Relaxed structures: Ba2CuSn3

One point defect at a time was put into Ba2CuSn3: Cu vacancy; Ba vacancy (next to 4 Cu and 8 Sn). The perfect cell has 24 atoms. Its lattice was held, and the atoms relaxed.

Ba2CuSn3 (Fmmm), relaxed in r2SCAN (VASP):
{"group": "Fmmm", "cell": {"a": 9.392, "b": 10.279, "c": 16.298}, "sites": [["Ba", "8f", 0.25, 0.25, 0.25], ["Ba", "8h", 0, 0.2397, 0], ["Cu", "8i", 0, 0, 0.3324], ["Sn", "8i", 0, 0, 0.1748], ["Sn", "16n", 0.2341, 0, 0.4126]]}

Ba2CuSn3 (Fmmm), relaxed in PBEsol (GPAW):
{"group": "Fmmm", "cell": {"a": 9.314, "b": 10.042, "c": 16.164}, "sites": [["Ba", "8f", 0.25, 0.25, 0.25], ["Ba", "8h", 0, 0.2402, 0], ["Cu", "8i", 0, 0, 0.3318], ["Sn", "8i", 0, 0, 0.1742], ["Sn", "16n", 0.2337, 0, 0.4126]]}

A neutral Cu vacancy in Ba2CuSn3 (Fmmm), 24-atom cell, relaxed in r2SCAN (VASP):
23
Lattice="-9.3923 0 0 0 -5.1396 -8.1491 0 -5.1396 8.1491" pbc="T T T"
Sn -6.926 -5.14 -6.734
Sn -2.467 -5.14 -6.734
Cu -4.696 -5.14 -5.432
Sn 0 -5.14 -5.271
Sn -4.696 -5.14 -2.855
Cu 0 -5.14 -2.723
Sn -7.193 -5.14 -1.427
Sn -2.2 -5.14 -1.427
Ba 0 -7.812 0.006
Ba -4.696 -7.625 0.007
Ba -4.696 -2.654 0.007
Ba 0 -2.467 0.006
Sn -7.173 -5.14 1.403
Sn -2.219 -5.14 1.403
Cu 0 -5.14 2.741
Sn -4.696 -5.14 2.863
Ba -7.036 -7.689 4.072
Ba -2.357 -7.689 4.072
Ba -7.036 -2.59 4.072
Ba -2.357 -2.59 4.072
Sn 0 -5.14 5.349
Sn -6.855 -5.14 6.71
Sn -2.538 -5.14 6.71

A neutral Cu vacancy in Ba2CuSn3 (Fmmm), 24-atom cell, relaxed in PBEsol (GPAW):
23
Lattice="-9.3141 0 0 0 -5.0211 -8.0821 0 -5.0211 8.0821" pbc="T T T"
Sn -6.861 -5.021 -6.692
Sn -2.453 -5.021 -6.692
Cu -4.657 -5.021 -5.384
Sn 0 -5.021 -5.245
Sn -4.657 -5.021 -2.828
Cu 0 -5.021 -2.707
Sn -7.129 -5.021 -1.411
Sn -2.185 -5.021 -1.411
Ba 0 -7.623 0.004
Ba -4.657 -7.445 0.02
Ba -4.657 -2.597 0.02
Ba 0 -2.419 0.004
Sn -7.11 -5.021 1.405
Sn -2.204 -5.021 1.405
Cu 0 -5.021 2.728
Sn -4.657 -5.021 2.88
Ba -6.985 -7.522 4.034
Ba -2.329 -7.522 4.034
Ba -6.985 -2.52 4.034
Ba -2.329 -2.52 4.034
Sn 0 -5.021 5.31
Sn -6.767 -5.021 6.631
Sn -2.547 -5.021 6.631

A neutral Ba vacancy (next to 4 Cu and 8 Sn) in Ba2CuSn3 (Fmmm), 24-atom cell, relaxed in r2SCAN (VASP):
{"group": "C222", "cell": {"a": 10.279, "b": 16.298, "c": 9.392}, "sites": [["Ba", "2b", 0, 0.5, 0], ["Ba", "2c", 0, 0.5, 0.5], ["Ba", "2d", 0, 0, 0.5], ["Ba", "8l", 0.0051, 0.2457, 0.7502], ["Cu", "8l", 0.2401, 0.4147, 0.2533], ["Sn", "8l", 0.246, 0.3376, 0.492], ["Sn", "8l", 0.2463, 0.072, 0.7551], ["Sn", "8l", 0.249, 0.3377, 0.014]]}

A neutral Ba vacancy (next to 4 Cu and 8 Sn) in Ba2CuSn3 (Fmmm), 24-atom cell, relaxed in PBEsol (GPAW):
{"group": "C222", "cell": {"a": 10.042, "b": 16.164, "c": 9.314}, "sites": [["Ba", "2b", 0, 0.5, 0], ["Ba", "2c", 0, 0.5, 0.5], ["Ba", "2d", 0, 0, 0.5], ["Ba", "8l", 0.0043, 0.2468, 0.7497], ["Cu", "8l", 0.2403, 0.4146, 0.2538], ["Sn", "8l", 0.2446, 0.0718, 0.7556], ["Sn", "8l", 0.2455, 0.3377, 0.4929], ["Sn", "8l", 0.2495, 0.1622, 0.0142]]}
